Relaxed structures from a DFT study of Al on Y's site in Y2O3 (Ia-3)

They can include metastable forms and reference structures, such as a clean host or a free molecule. Learned potentials proposed many of the starting structures, and made any amorphous part.

A periodic cell (AlO48Y31, charge +2), relaxed in DD-RSH-CAM:
80
Lattice="0 0 -10.6087 0 10.6087 0 10.6087 0 0" pbc="T T T"
Y 5.322 0.027 -10.606
Y 7.994 2.268 -10.574
Y 0.034 5.292 -10.593
Y 5.367 5.274 -10.603
Y 2.818 8.232 -10.471
Al 10.359 10.4 -10.057
O 3.876 1.387 -9.55
O 6.87 3.876 -9.563
O 1.516 6.707 -9.521
O 9.142 9.236 -9.488
O 1.221 9.625 -9.432
O 9.708 1.255 -9.314
O 1.065 3.818 -9.222
O 6.373 6.788 -9.22
O 4.249 9.118 -9.186
O 6.735 1.028 -9.126
O 3.986 4.271 -9.094
O 9.239 6.365 -9.118
Y 5.345 2.656 -8.295
Y 10.599 7.882 -8.274
Y 3.012 0.054 -7.959
Y 2.34 5.286 -7.935
Y 7.632 5.283 -7.946
Y 8.266 10.573 -7.867
Y 0.045 2.625 -7.628
Y 5.302 7.914 -7.574
O 1.389 1.003 -6.819
O 9.255 4.222 -6.809
O 6.671 9.528 -6.773
O 4.259 1.463 -6.716
O 6.375 3.808 -6.674
O 3.92 6.351 -6.747
O 1.06 6.778 -6.67
O 9.565 9.092 -6.678
O 9.143 1.364 -6.384
O 1.499 3.886 -6.379
O 6.788 6.659 -6.359
O 3.777 9.237 -6.352
Y 2.685 2.321 -5.335
Y 7.986 2.983 -5.305
Y 0.028 5.252 -5.316
Y 5.32 5.288 -5.293
Y 2.651 7.607 -5.262
Y 7.923 8.271 -5.323
Y 0.004 10.601 -5.292
Y 5.299 10.599 -5.315
O 6.809 1.351 -4.263
O 9.124 6.658 -4.261
O 3.842 3.911 -4.249
O 1.444 9.208 -4.067
O 1.076 1.505 -4.003
O 9.598 3.809 -3.92
O 4.257 6.777 -3.902
O 6.321 9.105 -3.917
O 9.172 9.523 -3.895
O 3.962 1.056 -3.84
O 6.723 4.238 -3.812
O 1.368 6.343 -3.823
Y 10.478 7.892 -3.106
Y 5.346 2.661 -2.999
Y 2.387 0.152 -2.7
Y 7.58 10.525 -2.704
Y 8.329 5.239 -2.641
Y 3.029 5.306 -2.643
Y 0.164 2.695 -2.311
Y 5.297 7.922 -2.294
O 9.398 0.9 -1.583
O 1.417 4.348 -1.457
O 6.74 6.35 -1.477
O 6.467 1.467 -1.38
O 4.324 3.837 -1.386
O 9.634 6.824 -1.374
O 3.783 9.504 -1.432
O 1.769 1.579 -1.275
O 10.199 10.361 -1.234
O 9.184 3.834 -1.048
O 3.867 6.677 -0.996
O 6.742 9.213 -1.042
Y 2.709 3.021 -0.01
Y 7.964 7.611 -0.009

A periodic cell (AlO48Y31, charge +1, net moment 1 μB), relaxed in DD-RSH-CAM:
80
Lattice="0 0 -10.6087 0 10.6087 0 10.6087 0 0" pbc="T T T"
Y 5.315 0.022 -10.602
Y 8.007 2.251 -10.582
Y 2.641 2.965 -10.57
Y 5.32 5.307 -10.606
Y 2.679 8.374 -10.55
Al 10.523 0.087 -10.48
O 9.27 9.351 -9.727
O 3.857 1.392 -9.553
O 6.816 3.924 -9.554
O 1.496 6.752 -9.579
O 9.755 1.359 -9.293
O 1.288 9.759 -9.266
O 1.06 3.859 -9.221
O 6.375 6.821 -9.236
O 4.219 9.137 -9.213
O 6.738 1.043 -9.126
O 3.92 4.251 -9.127
O 9.242 6.421 -9.147
Y 0.029 8.029 -8.374
Y 5.336 2.67 -8.302
Y 2.975 0.043 -7.964
Y 2.314 5.338 -7.954
Y 7.63 5.325 -7.967
Y 8.376 10.602 -7.994
Y 0.039 2.64 -7.628
Y 5.306 7.962 -7.603
O 9.248 4.248 -6.81
O 3.928 6.366 -6.774
O 6.704 9.572 -6.806
O 1.399 1.06 -6.745
O 4.259 1.502 -6.686
O 6.37 3.839 -6.685
O 1.054 6.819 -6.698
O 9.581 9.139 -6.725
O 9.15 1.384 -6.393
O 1.505 3.928 -6.367
O 6.787 6.697 -6.362
O 3.808 9.246 -6.348
Y 0.004 0.016 -5.303
Y 5.325 0.015 -5.312
Y 2.673 2.334 -5.298
Y 7.973 2.998 -5.313
Y 0.013 5.281 -5.32
Y 5.317 5.311 -5.295
Y 2.661 7.612 -5.292
Y 7.939 8.32 -5.334
O 9.126 6.685 -4.272
O 6.818 1.379 -4.234
O 3.842 3.925 -4.237
O 1.49 9.232 -4.136
O 1.064 1.495 -3.882
O 9.571 3.784 -3.901
O 4.248 6.779 -3.907
O 6.351 9.129 -3.917
O 9.216 9.565 -3.865
O 3.922 1.061 -3.794
O 6.707 4.256 -3.817
O 1.372 6.347 -3.816
Y 10.536 7.923 -3.088
Y 5.339 2.665 -2.984
Y 2.33 0.077 -2.68
Y 8.317 5.274 -2.655
Y 2.998 5.288 -2.633
Y 7.637 10.577 -2.612
Y 5.289 7.946 -2.298
Y 10.588 2.571 -2.224
O 1.387 4.159 -1.468
O 6.716 6.365 -1.487
O 3.836 9.566 -1.468
O 6.404 1.479 -1.371
O 4.251 3.802 -1.364
O 9.622 6.803 -1.405
O 9.294 0.884 -1.293
O 0.69 9.307 -1.188
O 9.139 3.891 -1.034
O 3.808 6.706 -1.025
O 6.742 9.224 -1.038
O 1.323 1.156 -0.884
Y 0.016 5.309 -0.001
Y 7.994 7.649 -0.033

A periodic cell (AlO48Y31), relaxed in DD-RSH-CAM:
80
Lattice="0 0 -10.6087 0 10.6087 0 10.6087 0 0" pbc="T T T"
Al 0.011 0.011 -10.598
Y 5.311 0.005 -10.603
Y 8.028 2.229 -10.583
Y 2.628 2.977 -10.564
Y 0.005 5.311 -10.603
Y 5.31 5.309 -10.603
O 9.278 9.323 -9.742
O 3.868 1.399 -9.558
O 6.823 3.915 -9.554
O 1.483 6.745 -9.569
O 9.761 1.339 -9.314
O 1.295 9.76 -9.27
O 1.051 3.867 -9.21
O 6.371 6.815 -9.234
O 4.205 9.147 -9.223
O 6.743 1.041 -9.126
O 3.927 4.262 -9.11
O 9.234 6.413 -9.135
Y 0.022 8.026 -8.38
Y 5.334 2.665 -8.301
Y 2.977 0.046 -7.981
Y 7.625 5.327 -7.958
Y 8.391 10.595 -8.015
Y 2.306 5.334 -7.944
Y 0.044 2.629 -7.631
Y 5.295 7.973 -7.613
O 9.245 4.249 -6.804
O 3.923 6.369 -6.773
O 6.706 9.568 -6.81
O 1.398 1.052 -6.742
O 4.262 1.499 -6.681
O 6.369 3.837 -6.686
O 1.054 6.824 -6.694
O 9.581 9.139 -6.73
O 9.147 1.386 -6.402
O 6.783 6.699 -6.357
O 3.804 9.246 -6.361
O 1.499 3.927 -6.347
Y 0.006 0.006 -5.297
Y 5.309 0.006 -5.299
Y 2.663 2.306 -5.274
Y 7.971 2.996 -5.314
Y 0.006 5.31 -5.3
Y 5.31 5.311 -5.299
Y 2.651 7.625 -5.284
Y 7.958 8.313 -5.322
O 9.123 6.692 -4.251
O 6.815 1.375 -4.237
O 3.837 3.922 -4.24
O 1.474 9.234 -4.197
O 1.04 1.483 -3.864
O 9.566 3.799 -3.902
O 4.251 6.783 -3.91
O 6.359 9.124 -3.917
O 9.222 9.569 -3.854
O 3.915 1.054 -3.785
O 6.697 4.252 -3.825
O 1.375 6.371 -3.794
Y 5.325 2.65 -2.983
Y 10.577 7.992 -2.966
Y 8.312 5.288 -2.652
Y 2.229 0.023 -2.583
Y 2.994 5.293 -2.639
Y 7.644 10.577 -2.616
Y 5.287 7.957 -2.297
Y 10.594 2.594 -2.217
O 1.386 4.207 -1.461
O 6.692 6.359 -1.486
O 3.879 9.581 -1.472
O 6.414 1.474 -1.373
O 4.248 3.805 -1.363
O 9.569 6.755 -1.387
O 9.322 0.868 -1.331
O 0.867 9.278 -1.287
O 9.137 3.879 -1.028
O 3.798 6.705 -1.043
O 6.755 9.222 -1.04
O 1.338 1.294 -0.849
Y 7.992 7.644 -0.031
Y 2.593 8.391 -0.017

A periodic cell (AlO48Y31, charge -1, net moment 1 μB), relaxed in DD-RSH-CAM:
80
Lattice="0 0 -10.6087 0 10.6087 0 10.6087 0 0" pbc="T T T"
Al 0.007 0.031 -10.596
Y 5.296 0.004 -10.595
Y 8.024 2.229 -10.587
Y 2.63 2.973 -10.578
Y 0.004 5.326 -10.595
Y 5.309 5.311 -10.607
O 9.281 9.331 -9.74
O 3.853 1.392 -9.568
O 6.816 3.91 -9.561
O 1.49 6.756 -9.578
O 1.279 9.836 -9.372
O 9.751 1.352 -9.326
O 1.051 3.864 -9.222
O 6.372 6.81 -9.237
O 4.201 9.134 -9.22
O 6.735 1.041 -9.129
O 3.924 4.254 -9.121
O 9.238 6.394 -9.135
Y 5.312 2.647 -8.306
Y 0.106 8.095 -8.327
Y 7.625 5.323 -7.968
Y 8.381 10.587 -8.023
Y 2.29 5.328 -7.949
Y 2.921 10.564 -7.923
Y 0.034 2.631 -7.634
Y 5.303 7.98 -7.606
O 1.404 1.119 -6.761
O 9.231 4.236 -6.802
O 3.909 6.371 -6.796
O 6.717 9.575 -6.814
O 4.26 1.487 -6.676
O 6.358 3.826 -6.689
O 0.99 6.704 -6.701
O 9.514 9.113 -6.743
O 9.149 1.369 -6.425
O 6.78 6.691 -6.361
O 1.5 3.917 -6.346
O 3.926 9.236 -6.299
Y 2.586 7.673 -5.381
Y 0.073 10.541 -5.376
Y 5.331 0.011 -5.3
Y 2.666 2.308 -5.278
Y 7.976 2.984 -5.321
Y 0.004 5.29 -5.299
Y 5.294 5.322 -5.305
Y 7.957 8.31 -5.325
O 6.837 1.381 -4.228
O 3.835 3.93 -4.243
O 9.109 6.678 -4.248
O 1.493 9.227 -4.16
O 1.053 1.476 -3.882
O 9.552 3.779 -3.901
O 4.257 6.794 -3.924
O 6.38 9.127 -3.904
O 9.239 9.552 -3.868
O 3.93 1.062 -3.783
O 6.692 4.256 -3.831
O 1.369 6.366 -3.812
Y 5.328 2.65 -2.987
Y 10.592 7.986 -2.972
Y 2.995 5.318 -2.659
Y 8.311 5.281 -2.654
Y 2.226 0.024 -2.588
Y 7.661 10.576 -2.622
Y 5.286 7.957 -2.302
Y 10.598 2.588 -2.232
O 1.384 4.212 -1.479
O 6.694 6.356 -1.489
O 3.887 9.585 -1.474
O 6.417 1.475 -1.374
O 4.257 3.81 -1.373
O 9.564 6.756 -1.388
O 9.328 0.861 -1.331
O 0.879 9.26 -1.325
O 3.801 6.709 -1.05
O 9.136 3.874 -1.03
O 6.765 9.221 -1.037
O 1.337 1.311 -0.879
Y 8.011 7.644 -0.007
Y 2.583 8.404 -0.029

A periodic cell (AlO48Y31, charge -2), relaxed in DD-RSH-CAM:
80
Lattice="0 0 -10.6087 0 10.6087 0 10.6087 0 0" pbc="T T T"
Y 7.929 7.591 -10.603
Y 5.355 10.593 -10.602
Y 2.585 2.971 -10.442
Al 0.73 0.73 -9.879
O 4.013 1.426 -9.62
O 6.809 3.912 -9.583
O 1.476 6.779 -9.542
O 9.7 1.334 -9.362
O 8.855 9.04 -9.334
O 1.247 9.701 -9.274
O 0.989 4.014 -9.183
O 6.304 6.768 -9.231
O 4.223 9.174 -9.203
O 6.779 1.067 -9.133
O 3.904 4.26 -9.093
O 9.225 6.315 -9.146
Y 10.538 8.017 -8.363
Y 5.366 2.66 -8.332
Y 2.972 0.167 -8.024
Y 7.616 5.301 -7.972
Y 8.323 10.583 -7.971
Y 2.276 5.367 -7.948
Y 0.167 2.585 -7.638
Y 5.285 7.991 -7.61
O 9.222 4.272 -6.798
O 3.92 6.371 -6.778
O 6.682 9.576 -6.782
O 4.26 1.516 -6.704
O 6.37 3.831 -6.688
O 1.026 6.81 -6.697
O 1.426 0.99 -6.595
O 9.59 9.135 -6.64
O 9.174 1.406 -6.387
O 6.777 6.693 -6.363
O 1.516 3.904 -6.349
O 3.811 9.222 -6.337
Y 10.592 0.007 -5.254
Y 7.991 2.999 -5.324
Y 5.305 5.305 -5.304
Y 10.597 5.291 -5.338
Y 2.637 7.617 -5.307
Y 7.952 8.303 -5.312
Y 5.271 10.597 -5.317
Y 2.661 2.277 -5.242
O 6.768 1.378 -4.304
O 9.098 6.655 -4.291
O 1.462 9.225 -4.294
O 3.831 3.921 -4.239
O 6.318 9.098 -3.954
O 9.576 3.827 -3.927
O 4.246 6.777 -3.916
O 3.912 1.026 -3.799
O 1.067 1.476 -3.83
O 6.693 4.246 -3.833
O 1.378 6.305 -3.841
O 9.197 9.527 -3.81
Y 5.301 2.637 -2.992
Y 0.006 7.93 -3.017
Y 7.591 0.006 -2.679
Y 8.303 5.297 -2.657
Y 2.999 5.285 -2.618
Y 2.246 10.538 -2.592
Y 10.583 2.638 -2.285
Y 5.296 7.952 -2.305
O 9.04 1.275 -1.753
O 1.275 8.855 -1.569
O 6.654 6.318 -1.511
O 3.969 9.591 -1.474
O 6.315 1.464 -1.384
O 4.272 3.811 -1.387
O 1.406 4.223 -1.435
O 9.527 6.8 -1.412
O 6.799 9.197 -1.082
O 9.134 3.969 -1.018
O 3.826 6.683 -1.033
O 1.334 1.247 -0.909
Y 8.017 2.247 -0.071
Y 5.29 5.271 -0.012
Y 0.007 5.355 -0.017
Y 2.638 8.324 -0.026

A periodic cell (AlO48Y31, charge +1, net moment 1 μB), relaxed in DD-RSH-CAM:
80
Lattice="0 0 -10.6087 0 10.6087 0 10.6087 0 0" pbc="T T T"
Y 5.319 0.015 -10.605
Y 8.003 2.252 -10.587
Y 2.675 2.993 -10.551
Y 5.325 5.319 -10.607
Y 2.65 8.407 -10.566
Al 10.493 0.039 -10.489
O 9.271 9.345 -9.737
O 3.857 1.397 -9.56
O 6.817 3.926 -9.555
O 1.496 6.749 -9.585
O 9.752 1.344 -9.3
O 1.066 3.855 -9.222
O 9.245 6.409 -9.152
O 6.375 6.823 -9.236
O 4.216 9.143 -9.219
O 1.299 9.716 -9.208
O 6.739 1.049 -9.124
O 3.92 4.252 -9.133
Y 0.03 8.018 -8.364
Y 5.343 2.668 -8.299
Y 2.977 0.041 -7.962
Y 2.31 5.339 -7.953
Y 7.631 5.329 -7.966
Y 8.371 10.6 -7.994
Y 0.042 2.639 -7.629
Y 5.307 7.97 -7.608
O 9.25 4.253 -6.806
O 3.93 6.365 -6.783
O 6.705 9.574 -6.811
O 1.4 1.065 -6.743
O 4.265 1.505 -6.687
O 6.375 3.837 -6.687
O 1.057 6.814 -6.695
O 9.578 9.14 -6.725
O 9.147 1.386 -6.401
O 1.505 3.931 -6.363
O 6.79 6.7 -6.358
O 3.81 9.245 -6.347
Y 5.328 0.015 -5.314
Y 10.607 0.018 -5.311
Y 2.677 2.331 -5.296
Y 7.974 3.001 -5.317
Y 0.017 5.29 -5.316
Y 5.318 5.311 -5.3
Y 2.665 7.607 -5.294
Y 7.942 8.322 -5.334
O 9.136 6.699 -4.259
O 6.821 1.383 -4.242
O 3.843 3.929 -4.237
O 1.488 9.222 -4.174
O 1.066 1.485 -3.877
O 9.578 3.786 -3.898
O 4.252 6.779 -3.91
O 6.356 9.128 -3.919
O 9.222 9.566 -3.859
O 3.931 1.061 -3.807
O 6.711 4.262 -3.822
O 1.371 6.355 -3.802
Y 10.544 7.949 -3.062
Y 5.339 2.662 -2.992
Y 2.321 0.031 -2.7
Y 8.319 5.283 -2.654
Y 2.999 5.29 -2.634
Y 7.634 10.59 -2.619
Y 5.291 7.951 -2.297
Y 10.567 2.572 -2.244
O 1.392 4.121 -1.471
O 6.719 6.366 -1.486
O 3.864 9.57 -1.48
O 6.396 1.484 -1.372
O 4.261 3.812 -1.362
O 9.62 6.806 -1.4
O 9.275 0.9 -1.311
O 0.794 9.485 -1.202
O 9.138 3.895 -1.039
O 3.803 6.711 -1.031
O 6.753 9.226 -1.043
O 1.31 1.087 -0.86
Y 0.018 5.306 -0.002
Y 7.993 7.649 -0.027

A periodic cell (AlO48Y31, charge +4), relaxed in DD-RSH-CAM:
80
Lattice="0 0 -10.6087 0 10.6087 0 10.6087 0 0" pbc="T T T"
Y 5.342 0.023 -10.604
Y 0.027 5.293 -10.599
Y 7.978 2.315 -10.549
Y 2.769 3.111 -10.494
Y 2.84 8.227 -10.466
Al 10.446 10.468 -9.866
O 3.817 1.391 -9.617
O 6.856 3.896 -9.562
O 9.201 9.287 -9.555
O 1.508 6.711 -9.54
O 9.724 1.314 -9.263
O 1.279 9.65 -9.339
O 1.077 3.838 -9.217
O 6.381 6.798 -9.235
O 4.271 9.133 -9.191
O 6.725 1.052 -9.118
O 3.963 4.275 -9.119
O 9.252 6.366 -9.146
Y 5.348 2.662 -8.288
Y 10.603 7.869 -8.272
Y 3.016 0.041 -7.943
Y 2.331 5.309 -7.919
Y 7.632 5.309 -7.949
Y 8.247 10.587 -7.855
Y 0.052 2.645 -7.602
Y 5.316 7.92 -7.583
O 1.39 1.008 -6.788
O 9.251 4.223 -6.826
O 3.927 6.349 -6.764
O 6.678 9.535 -6.777
O 4.262 1.469 -6.729
O 6.368 3.813 -6.697
O 1.063 6.782 -6.679
O 9.567 9.111 -6.688
O 9.14 1.362 -6.369
O 1.502 3.899 -6.367
O 6.794 6.671 -6.357
O 3.785 9.231 -6.345
Y 0.014 5.265 -5.358
Y 2.7 2.336 -5.34
Y 7.956 2.99 -5.337
Y 5.323 5.29 -5.303
Y 2.683 7.575 -5.281
Y 7.926 8.275 -5.328
Y 5.31 10.601 -5.338
Y 10.597 10.605 -5.309
O 6.806 1.354 -4.275
O 9.117 6.651 -4.287
O 3.862 3.895 -4.24
O 1.479 9.178 -4.088
O 9.57 3.823 -3.956
O 1.12 1.5 -3.924
O 4.261 6.758 -3.897
O 6.326 9.11 -3.924
O 3.969 1.046 -3.835
O 6.719 4.241 -3.824
O 1.371 6.285 -3.823
O 9.212 9.524 -3.832
Y 10.502 7.813 -3.149
Y 5.375 2.664 -2.999
Y 2.428 0.021 -2.837
Y 3.043 5.269 -2.661
Y 8.284 5.272 -2.665
Y 7.551 10.517 -2.734
Y 0.046 2.797 -2.437
Y 5.292 7.921 -2.301
O 9.429 0.945 -1.546
O 1.449 4.129 -1.472
O 6.74 6.367 -1.486
O 6.518 1.473 -1.381
O 4.312 3.8 -1.36
O 9.653 6.835 -1.389
O 3.76 9.522 -1.442
O 10.504 0.146 -1.139
O 1.061 0.937 -1.12
O 9.166 3.868 -1.088
O 6.747 9.22 -1.055
O 3.859 6.665 -1.007
Y 5.388 5.299 -0.009
Y 7.965 7.622 -0.017

A periodic cell (AlO48Y31, charge +3, net moment 1 μB), relaxed in HSE06:
80
Lattice="0 0 -10.6087 0 10.6087 0 10.6087 0 0" pbc="T T T"
Y 7.99 2.289 -10.556
Y 2.711 3.031 -10.551
Y 0.028 5.29 -10.597
Y 2.825 8.23 -10.478
Al 10.439 10.473 -9.995
O 3.852 1.381 -9.57
O 6.86 3.884 -9.566
O 9.186 9.281 -9.562
O 1.512 6.706 -9.541
O 1.281 9.656 -9.391
O 9.724 1.317 -9.295
O 1.062 3.821 -9.222
O 6.366 6.793 -9.232
O 4.27 9.116 -9.197
O 6.728 1.03 -9.12
O 3.96 4.258 -9.107
O 9.244 6.372 -9.124
Y 5.339 2.649 -8.289
Y 0 7.887 -8.282
Y 3.005 0.036 -7.958
Y 2.333 5.297 -7.933
Y 7.63 5.296 -7.948
Y 8.263 10.578 -7.874
Y 0.042 2.634 -7.616
Y 5.303 7.912 -7.584
O 1.381 0.996 -6.809
O 9.251 4.224 -6.819
O 3.924 6.34 -6.761
O 6.672 9.532 -6.786
O 4.256 1.467 -6.712
O 6.365 3.804 -6.682
O 1.053 6.788 -6.673
O 9.569 9.095 -6.689
O 9.133 1.358 -6.375
O 1.502 3.895 -6.369
O 6.795 6.663 -6.352
O 3.771 9.231 -6.35
Y 2.681 2.322 -5.332
Y 7.966 2.98 -5.32
Y 0.018 5.259 -5.332
Y 5.318 5.285 -5.297
Y 2.66 7.595 -5.271
Y 7.93 8.272 -5.326
Y 5.295 10.594 -5.329
Y 10.606 10.6 -5.297
O 6.8 1.346 -4.277
O 3.843 3.897 -4.251
O 9.115 6.652 -4.272
O 1.467 9.197 -4.069
O 1.079 1.506 -3.96
O 9.583 3.802 -3.932
O 4.257 6.769 -3.904
O 6.318 9.096 -3.927
O 9.194 9.527 -3.852
O 3.954 1.04 -3.817
O 6.715 4.238 -3.808
O 1.367 6.311 -3.813
Y 10.495 7.855 -3.117
Y 5.351 2.655 -2.993
Y 2.386 0.089 -2.743
Y 3.026 5.275 -2.655
Y 8.303 5.258 -2.653
Y 7.555 10.519 -2.724
Y 0.087 2.733 -2.356
Y 5.291 7.917 -2.298
O 9.407 0.894 -1.573
O 1.417 4.247 -1.473
O 6.732 6.348 -1.486
O 6.493 1.476 -1.38
O 4.297 3.786 -1.364
O 9.649 6.84 -1.37
O 3.773 9.507 -1.449
O 10.471 0.004 -1.232
O 1.58 1.407 -1.109
O 9.161 3.853 -1.063
O 3.848 6.655 -1.009
O 6.746 9.215 -1.048
Y 5.328 0.022 0
Y 5.364 5.273 -0.003
Y 7.96 7.619 -0.014

A periodic cell (AlO48Y31, charge +1, net moment 1 μB), relaxed in HSE06:
80
Lattice="0 0 -10.6087 0 10.6087 0 10.6087 0 0" pbc="T T T"
Y 5.317 0.01 -10.604
Y 8.002 2.253 -10.583
Y 5.321 5.322 -10.604
Y 2.631 8.405 -10.584
Al 10.495 0.021 -10.493
Y 2.683 2.994 -10.546
O 9.255 9.334 -9.733
O 3.847 1.388 -9.562
O 6.821 3.927 -9.558
O 1.497 6.741 -9.588
O 9.761 1.342 -9.308
O 1.063 3.846 -9.224
O 6.37 6.829 -9.236
O 4.209 9.133 -9.225
O 1.282 9.728 -9.212
O 6.733 1.042 -9.115
O 3.922 4.255 -9.124
O 9.246 6.399 -9.14
Y 0.03 8.012 -8.356
Y 5.338 2.663 -8.296
Y 2.969 0.033 -7.962
Y 2.308 5.339 -7.953
Y 7.629 5.327 -7.962
Y 8.366 10.591 -7.994
Y 0.038 2.637 -7.631
Y 5.299 7.968 -7.61
O 1.394 1.062 -6.751
O 9.252 4.255 -6.81
O 3.928 6.361 -6.786
O 6.701 9.576 -6.818
O 4.264 1.507 -6.684
O 6.367 3.829 -6.684
O 1.051 6.82 -6.69
O 9.578 9.128 -6.718
O 9.137 1.381 -6.398
O 1.507 3.935 -6.358
O 6.795 6.697 -6.354
O 3.8 9.247 -6.345
Y -0.001 0.014 -5.313
Y 5.326 0.013 -5.313
Y 2.671 2.33 -5.296
Y 7.97 2.997 -5.318
Y 0.015 5.298 -5.309
Y 5.316 5.312 -5.298
Y 2.661 7.61 -5.29
Y 7.946 8.317 -5.325
O 9.13 6.699 -4.253
O 6.827 1.38 -4.242
O 3.836 3.93 -4.24
O 1.493 9.225 -4.18
O 1.058 1.491 -3.88
O 9.578 3.783 -3.904
O 4.252 6.782 -3.91
O 6.352 9.121 -3.92
O 3.936 1.059 -3.8
O 6.708 4.265 -3.816
O 1.367 6.357 -3.783
O 9.225 9.576 -3.848
Y 5.339 2.663 -2.987
Y 10.549 7.967 -3.034
Y 2.322 0.031 -2.697
Y 8.316 5.287 -2.653
Y 2.993 5.285 -2.634
Y 7.633 10.589 -2.616
Y 10.554 2.573 -2.255
Y 5.29 7.951 -2.298
O 1.387 4.112 -1.477
O 6.71 6.36 -1.49
O 3.872 9.571 -1.487
O 6.392 1.491 -1.366
O 4.263 3.805 -1.355
O 9.624 6.809 -1.387
O 9.281 0.891 -1.316
O 0.806 9.473 -1.222
O 9.126 3.898 -1.035
O 3.787 6.706 -1.028
O 6.759 9.226 -1.036
O 1.329 1.097 -0.863
Y 0.015 5.299 -0.001
Y 7.988 7.644 -0.023

A periodic cell (AlO48Y31, charge +3, net moment 1 μB), relaxed in DD-RSH-CAM:
80
Lattice="0 0 -10.6087 0 10.6087 0 10.6087 0 0" pbc="T T T"
Y 5.327 0.027 -10.607
Y 7.989 2.281 -10.563
Y 0.025 5.291 -10.599
Y 2.743 3.08 -10.524
Y 2.822 8.229 -10.471
Al 10.398 10.443 -10.007
O 3.857 1.397 -9.564
O 6.859 3.882 -9.559
O 1.506 6.71 -9.536
O 9.168 9.261 -9.54
O 1.249 9.652 -9.402
O 9.711 1.284 -9.284
O 1.067 3.829 -9.215
O 6.373 6.789 -9.228
O 4.258 9.124 -9.193
O 6.728 1.035 -9.126
O 3.968 4.27 -9.102
O 9.241 6.368 -9.132
Y 5.346 2.651 -8.287
Y 10.601 7.887 -8.284
Y 3.008 0.043 -7.955
Y 2.325 5.302 -7.926
Y 7.628 5.295 -7.945
Y 8.259 10.574 -7.874
Y 0.041 2.626 -7.616
Y 5.302 7.913 -7.581
O 1.385 1.002 -6.804
O 9.249 4.217 -6.815
O 3.917 6.344 -6.753
O 6.672 9.526 -6.778
O 4.255 1.462 -6.716
O 6.372 3.806 -6.682
O 1.056 6.779 -6.678
O 9.563 9.1 -6.689
O 9.136 1.357 -6.376
O 1.496 3.889 -6.371
O 6.785 6.664 -6.356
O 3.775 9.228 -6.35
Y 2.682 2.32 -5.336
Y 7.967 2.979 -5.319
Y 0.018 5.254 -5.336
Y 5.317 5.283 -5.297
Y 2.664 7.584 -5.273
Y 7.924 8.272 -5.325
Y 5.301 10.592 -5.329
Y 10.597 10.599 -5.303
O 6.8 1.348 -4.268
O 9.116 6.647 -4.276
O 3.848 3.893 -4.244
O 1.457 9.183 -4.086
O 1.086 1.493 -3.96
O 9.583 3.803 -3.929
O 4.255 6.763 -3.899
O 6.323 9.104 -3.92
O 9.19 9.517 -3.862
O 3.954 1.04 -3.829
O 6.719 4.237 -3.815
O 1.366 6.311 -3.821
Y 10.483 7.845 -3.131
Y 5.359 2.658 -2.999
Y 2.392 0.062 -2.784
Y 3.029 5.277 -2.652
Y 8.305 5.257 -2.651
Y 7.569 10.522 -2.713
Y 0.07 2.727 -2.363
Y 5.292 7.92 -2.297
O 9.409 0.913 -1.55
O 1.422 4.239 -1.468
O 6.735 6.353 -1.481
O 6.488 1.469 -1.38
O 4.307 3.804 -1.368
O 9.639 6.829 -1.38
O 3.76 9.502 -1.447
O 10.464 0.016 -1.185
O 1.678 1.48 -1.176
O 9.167 3.853 -1.065
O 3.856 6.664 -1.005
O 6.741 9.216 -1.048
Y 5.373 5.285 0
Y 7.958 7.616 -0.012
